Relaxed structures: Ca2NiTe4O10Cl2

One point defect at a time was put into Ca2NiTe4O10Cl2: Te vacancy (3-fold site); Cl interstitial. The perfect cell has 38 atoms. Its lattice was held, and the atoms relaxed.

Ca2NiTe4O10Cl2 (P-1), spin-polarized, relaxed in PBEsol:
{"group": "P-1", "cell": {"a": 5.49, "b": 7.137, "c": 8.601, "alpha": 70.09, "beta": 79.53, "gamma": 77.18}, "sites": [["Ca", "2i", 0.1722, 0.0976, 0.6031], ["Cl", "2i", 0.1235, 0.6375, 0.1245], ["Ni", "1a", 0, 0, 0], ["O", "2i", 0.1148, 0.0447, 0.1876], ["O", "2i", 0.1613, 0.7964, 0.5439], ["O", "2i", 0.3303, 0.3981, 0.5245], ["O", "2i", 0.3469, 0.0519, 0.8777], ["O", "2i", 0.4566, 0.1784, 0.3187], ["Te", "2i", 0.3867, 0.1808, 0.099], ["Te", "2i", 0.3919, 0.5836, 0.6533]]}

A neutral Te vacancy (3-fold site) in Ca2NiTe4O10Cl2 (P-1), 38-atom cell, spin-polarized, relaxed in PBEsol:
37
Lattice="-3.9114 6.9567 -0.0222 0.0164 -4.2661 8.0568 7.0679 6.9642 -0.069" pbc="T T T"
Ni 7.017 7.04 -0.056
Cl 2.006 4.554 0.366
Cl 3.472 11.623 0.651
O 0.099 6.809 0.823
Te 4.1 8.486 0.757
O 5.328 6.954 0.886
O 0.857 0.383 1.416
O 2.631 7.449 1.413
O 4.818 9.035 2.492
Te 4.386 3.675 2.745
O 3.344 2.093 2.823
Te -0.947 3.83 2.753
Ca 1.048 7.424 3.111
Ca -0.475 0.365 3.324
O 1.915 9.661 3.402
O 0.193 2.617 3.536
O -0.082 5.457 3.76
O 5.375 5.526 3.809
O -2.162 4.149 4.228
O 3.283 4.225 4.318
O 2.976 7.056 4.388
O 1.453 0.002 4.501
Ca 2.103 2.276 4.746
Ca 3.632 9.25 4.739
Te 4.129 5.847 5.202
Te -1.287 5.77 5.27
O -0.019 7.516 5.447
O -1.609 0.732 5.516
O 0.525 2.196 6.494
O 2.1 9.125 6.49
O 3.285 2.676 7.002
O -2.383 2.805 6.982
Te 4.526 1.169 7.222
Cl 1.397 4.986 7.213
Te -1.059 1.439 7.287
Cl -0.457 -1.891 7.555
Ni 1.601 2.655 7.96

A neutral Cl interstitial in Ca2NiTe4O10Cl2 (P-1), 38-atom cell, spin-polarized, relaxed in PBEsol:
39
Lattice="-3.9114 6.9567 -0.0222 0.0164 -4.2661 8.0568 7.0679 6.9642 -0.069" pbc="T T T"
Ni 1.664 7.099 -0.019
Cl 0.471 3.261 0.611
Te 4.271 8.624 0.663
Te -1.296 8.517 0.798
O 0.013 7.012 0.929
O 5.337 7.007 0.882
Cl 3.394 11.66 0.972
O 2.503 8.171 1.257
O 1.192 0.537 1.479
Cl 2.418 5.375 1.506
O 4.844 9.111 2.474
O 3.269 2.118 2.592
Te 4.636 3.84 2.762
Te -1.003 3.958 2.842
Ca -0.444 0.476 3.136
Ca 1.189 7.366 3.162
O 1.777 9.578 3.639
O 0.091 2.733 3.716
O 5.417 5.537 3.693
O -0.157 5.593 3.876
O 3.392 4.181 4.233
O -2.251 4.25 4.319
O 3.122 7.069 4.269
O 1.375 0.146 4.414
Ca 2.035 2.395 4.818
Ca 3.659 9.299 4.811
Te 4.181 5.851 5.171
Te -1.456 5.905 5.29
O -1.541 0.628 5.487
O -0.185 7.644 5.516
Cl 6.515 4.402 6.352
O 2.208 8.604 6.535
O 0.804 1.817 6.719
Cl 1.253 4.856 6.712
O -2.021 2.781 7.009
O 3.364 2.806 7.108
Te -0.935 1.209 7.259
Te 4.479 1.158 7.289
Ni 3.232 9.567 7.921
